Fe5Co4Pd (P4/mmm)

This crystal was modelled from Fe5Co4Pt (P4/mmm; itself made from CoFe by substitution) by replacing Pt by Pd.

Method
Structure relaxed by PBEsol in the program VASP. Also run on that structure: MS2 (VASP) and all-electron LDA (FLEUR). Relaxed separately: the machine-learned potential MACE-MPA-0.

Computing times, on virtual CPUs of a shared server
Method | k-points | One run
PBEsol (VASP) | 12×12×2 | not given
LDA (FLEUR) | 12×12×2 | 15 min on 8 CPUs
MS2 (VASP) | 12×12×2 | not given
MACE-MPA-0 | n/a | under 1 s on 1 CPU
One run is the wall time to compute the 10-atom cell from scratch, at fixed geometry with those k-points, plus any analysis of its bands, orbitals and charges, which differs between methods.

The density of states is a broadened average over interpolated bands, and can be 20% or more from the value at the Fermi level itself. The spins were started parallel, and another order may lie lower.

Structure
The crystal is tetragonal (P4/mmm). Its primitive cell in POSCAR format:
Fe5Co4Pd
1.0
2.7496 0 0
0 2.7496 0
0 0 15.107
Fe Co Pd
5 4 1
Direct
0 0 0.881
0 0 0.119
0 0 0.3102
0 0 0.5
0 0 0.6898
0.5 0.5 0.2171
0.5 0.5 0.4052
0.5 0.5 0.5948
0.5 0.5 0.7829
0.5 0.5 0

Properties
Formation energy (eV/atom): PBEsol gives −0.011, MACE-MPA-0 gives −0.030
Spin moment per atom (μB): PBEsol gives 2.09, MS2 gives 2.20, LDA gives 2.04
Volume per atom (Å³): PBEsol gives 11.42, MACE-MPA-0 gives 12.16
Bulk modulus (GPa): MACE-MPA-0 gives 191
Density of states at E_F (states/eV per atom): PBEsol gives 0.74, MS2 gives 0.51, LDA gives 0.85

It has no band gap in PBEsol, and the states at the Fermi level are mainly Fe d and Co d. In Quantum ESPRESSO, PBEsol gives a density of states at E_F of 0.67 states/eV per atom.

Stability
At 0 K, MACE-MPA-0 finds no imaginary vibration in a supercell of 40 atoms.